Relaxed structures: Bi2ScSbSe2Te4

Sheets with different numbers of (001) layers were taken from layered Bi2ScSbSe2Te4, stacked as in the bulk. Indices refer to the conventional cell of the ordered crystal (Pm). On the hexagonal axes of the simpler crystal in which Sc and Sb aren't told apart, (001) is of the type {0001}. Each sheet stands free in vacuum, and its atoms and in-plane lattice relaxed.

A sheet of Bi2ScSbSe2Te4 (Pm), 1 layer, relaxed in PBE+D3(BJ) (VASP):
10
Lattice="4.1685 0 0 0 7.2876 0 0 0 20.2251" pbc="T T F"
Te 2.084 1.041 6.469
Te 0 4.975 6.585
Sb 0 2.448 7.977
Sc 2.084 6.024 8.309
Te 0 7.252 10.042
Te 2.084 3.68 10.068
Bi 0 4.891 12.154
Bi 2.084 1.227 12.264
Se 2.084 6.095 13.743
Se 0 2.449 13.752

A sheet of Bi2ScSbSe2Te4 (Pm), 2 layers, relaxed in PBE+D3(BJ) (VASP):
20
Lattice="4.1738 0 0 0 7.3049 0 0 0 30.0886" pbc="T T F"
Te 2.087 1.041 6.453
Te 0 4.978 6.561
Sb 0 2.452 7.958
Sc 2.087 6.03 8.277
Te 2.087 3.692 10.043
Te 0 7.266 10.011
Bi 0 4.912 12.123
Bi 2.087 1.224 12.216
Se 0 2.457 13.711
Se 2.087 6.117 13.708
Te 2.087 3.541 16.374
Te 0 0.163 16.485
Sb 0 4.944 17.888
Sc 2.087 1.223 18.2
Te 0 2.452 19.928
Te 2.087 6.186 19.963
Bi 0 0.097 22.048
Bi 2.087 3.727 22.15
Se 2.087 1.305 23.631
Se 0 4.947 23.634
